Relaxed structures: TiSiGe

Films of TiSiGe with (001) faces were cut to different thicknesses. Each has the bulk's composition, and bare surfaces. Indices refer to the conventional cell of the ordered crystal (P2/c). The in-plane lattice was held at the bulk's, and all atoms relaxed.

TiSiGe (P2/c), relaxed in r2SCAN (VASP):
{"group": "P2/c", "cell": {"a": 4.875, "b": 8.651, "c": 4.871, "beta": 119.51}, "sites": [["Ge", "4g", 0.1701, 0.3708, 0.0916], ["Si", "4g", 0.3416, 0.1207, 0.4232], ["Ti", "2e", 0, 0.1214, 0.75], ["Ti", "2f", 0.5, 0.3717, 0.75]]}

The (001) surface of TiSiGe (P2/c), 4.2 Å film, relaxed in r2SCAN (VASP):
12
Lattice="4.8752 0 0 0 8.6512 0 0 0 16.5647" pbc="T T F"
Ge 1.01 8.014 6.657
Si 3.468 7.048 6.779
Ti 0.06 1.819 7.248
Ti 2.5 4.708 7.223
Ge 2.453 2.158 7.875
Si 0.018 4.382 7.955
Si 1.08 6.432 8.61
Ge 3.521 0.004 8.689
Ti 1.039 0.344 9.316
Ti 3.474 6.106 9.342
Si 2.506 3.766 9.785
Ge 0.088 2.8 9.907

The (001) surface of TiSiGe (P2/c), 6.3 Å film, relaxed in r2SCAN (VASP):
18
Lattice="4.8752 0 0 0 8.6512 0 0 0 18.6701" pbc="T T F"
Ge 1.154 0.017 6.247
Si 3.406 6.25 6.563
Ge 2.354 1.809 7.631
Ge 3.896 8.466 7.666
Si 4.852 4.753 7.858
Si 1.377 6.649 7.913
Ti 4.825 2.3 8.234
Ti 2.447 4.275 8.164
Ti 3.584 6.585 9.335
Ti 1.147 8.648 9.335
Ti 2.343 2.3 10.436
Ti 4.722 4.275 10.506
Si 2.317 4.753 10.812
Si 0.917 6.649 10.757
Ge 4.815 1.809 11.039
Ge 3.272 8.466 11.004
Si 3.762 6.25 12.107
Ge 1.139 0.017 12.424

The (001) surface of TiSiGe (P2/c), 8.4 Å film, relaxed in r2SCAN (VASP):
24
Lattice="4.8752 0 0 0 8.6512 0 0 0 20.7754" pbc="T T F"
Ge 1.374 0.238 6.477
Si 4.766 4.994 6.726
Ti 4.861 2.325 7.289
Ti 2.369 4.402 7.453
Ge 3.76 8.6 7.642
Si 1.351 6.733 7.709
Ge 2.402 2.051 8.356
Si 0.053 4.289 8.929
Ti 3.593 6.481 9.176
Ti 1.089 8.645 9.37
Ge 4.843 2.171 10.115
Si 2.312 4.372 10.083
Si 1.176 6.442 10.692
Ge 3.521 8.643 10.66
Ti 2.399 2.169 11.406
Ti 4.77 4.333 11.599
Si 3.435 6.525 11.846
Ge 1.086 0.112 12.419
Ge 4.603 2.214 13.133
Si 2.137 4.081 13.067
Ti 1.119 6.412 13.323
Ti 3.502 8.489 13.486
Si 3.598 5.82 14.049
Ge 2.114 1.925 14.299

The (001) surface of TiSiGe (P2/c), 8.4 Å film, relaxed in PBEsol (GPAW):
24
Lattice="4.8363 0 0 0 8.6359 0 0 0 20.7754" pbc="T T F"
Ge 1.376 0.291 6.543
Si 4.713 5.018 6.716
Ti 4.803 2.354 7.291
Ti 2.344 4.402 7.444
Ge 3.736 8.592 7.687
Si 1.332 6.714 7.769
Ge 2.375 2.094 8.43
Si 0.04 4.3 8.925
Ti 3.561 6.468 9.187
Ti 1.097 0.009 9.393
Ge 4.788 2.174 10.111
Si 2.314 4.358 10.094
Si 1.146 6.437 10.682
Ge 3.508 8.621 10.664
Ti 2.363 2.15 11.383
Ti 4.736 4.327 11.588
Si 3.421 6.495 11.85
Ge 1.086 0.065 12.345
Si 2.128 4.081 13.007
Ge 4.561 2.203 13.088
Ti 1.116 6.393 13.331
Ti 3.493 8.441 13.484
Si 3.583 5.777 14.06
Ge 2.084 1.868 14.232
